Crystal record: Ba3CrN3 (Cmcm)

Ba3CrN3 was built from Mg3MoN3 (Cmcm; itself a constructed crystal) by replacing Mg by Ba, then replacing Mo by Cr.

How was it computed?
Structure relaxed by r2SCAN in the program VASP. Also run on that structure: the hybrid HSE06 (VASP). Relaxed separately: PBEsol (Quantum ESPRESSO).

Computing times, on virtual CPUs of a shared Intel Xeon server
Method | k-points | One run
r2SCAN (VASP) | 4×4×5 | not given
PBEsol (Quantum ESPRESSO) | 4×4×5 | 2.8 min on 8 CPUs
MS-B86bl (VASP) | 4×4×5 | not given
HSE06 (VASP) | 4×4×6 | not given
One run is the wall time to compute the 14-atom cell from scratch, at fixed geometry with those k-points, plus any analysis of its bands, orbitals and charges, which differs between methods. HSE06 (VASP) takes its exact exchange from every second k-point along each axis.

The properties listed below are for a state with no moment on Cr. HSE06 tends to make a metal's bands too wide and its moments too large, so a GGA is often nearer to measurement. The density of states is a broadened average over interpolated bands, and can be 20% or more from the value at the Fermi level itself.

Where are the atoms?
data_Ba3CrN3
_symmetry_space_group_name_H-M 'Cmcm'
_symmetry_Int_Tables_number 63
_cell_length_a 9.041
_cell_length_b 11.14
_cell_length_c 5.836
_cell_angle_alpha 90
_cell_angle_beta 90
_cell_angle_gamma 90
loop_
_atom_site_label
_atom_site_fract_x
_atom_site_fract_y
_atom_site_fract_z
N1 0 0.1336 0.25
N2 0.1729 0.3636 0.25
Ba1 0 0.111 0.75
Ba2 0.3002 0.1179 0.25
Cr1 0 0.2936 0.25

What is known of its stability?
At 0 K, the machine-learned potential MACE-MPA-0 finds no imaginary vibration in a supercell of 28 atoms.

What does the calculation predict?
Formation energy (eV/atom): r2SCAN gives −0.822, PBEsol gives −0.784
Volume per atom (Å³): r2SCAN gives 20.99, PBEsol gives 20.42
Density of states within 0.4 eV of E_F (states/eV per atom): r2SCAN gives 0.49, HSE06 gives 0.31, PBEsol gives 0.49

It has no band gap in r2SCAN, and the states at the Fermi level are mainly Cr d and Ba d. It has none in HSE06 either.

What has been measured?
A sample of this composition has been made, with a cell that fits P63/m (Barker et al., 1996).